Triclinic Zr8OsRu from first principles

This crystal was derived from Zr4Ru (I4/m) by replacing 50% of the Ru by Os in an ordered pattern.

r2SCAN: meta-GGA DFT, gave the structure
HSE06: hybrid DFT, relaxed for itself
PBEsol: plane-wave DFT, relaxed for itself

Computing times, on virtual CPUs of a shared AMD EPYC server
Method | k-points | One run
r2SCAN | 6×6×6 | 3.2 min on 1 CPU
PBEsol | 6×6×6 | 2.2 min on 1 CPU
r2SCAN+SOC | 6×6×6 | 3.6 min on 6 CPUs
HSE06 | 6×6×6 | 3 min on 16 CPUs
One run is the wall time to compute the 10-atom cell from scratch, at fixed geometry with those k-points, plus any analysis of its bands, orbitals and charges, which differs between methods.

HSE06 tends to make a metal's bands too wide and its moments too large, so a GGA is often nearer to measurement. The density of states is a broadened average over interpolated bands, and can be 20% or more from the value at the Fermi level itself.

The crystal is triclinic (P-1). Its primitive cell in JSON:
{"lattice_angstrom": [[-3.9594, 3.9603, 1.6554], [3.9596, 3.9605, 1.6553], [0.0001, 0.0004, -6.6221]], "species": ["Zr", "Zr", "Zr", "Zr", "Zr", "Zr", "Zr", "Zr", "Os", "Ru"], "fractional": [[0.8092, 0.6372, 0.1114], [0.8096, 0.6393, 0.6122], [0.1908, 0.3628, 0.8886], [0.1904, 0.3607, 0.3878], [0.3613, 0.809, 0.2924], [0.3623, 0.8099, 0.7933], [0.6387, 0.191, 0.7076], [0.6377, 0.1901, 0.2067], [0.0, 0.0, 0.0], [0.0, 0.0, 0.5]]}

At 0 K, PBEsol finds no imaginary vibration at the zone centre.

Formation energy (eV/atom): r2SCAN gives −0.269, HSE06 gives −0.288, PBEsol gives −0.247
Volume per atom (Å³): r2SCAN gives 20.77, HSE06 gives 20.74, PBEsol gives 19.99
Bulk modulus (GPa): r2SCAN gives 114, PBEsol gives 121
Density of states within 0.4 eV of E_F (states/eV per atom): r2SCAN gives 1.02, HSE06 gives 0.84, PBEsol gives 1.06

It has no band gap in r2SCAN, and the states at the Fermi level are mainly Zr d. It has none in HSE06 either.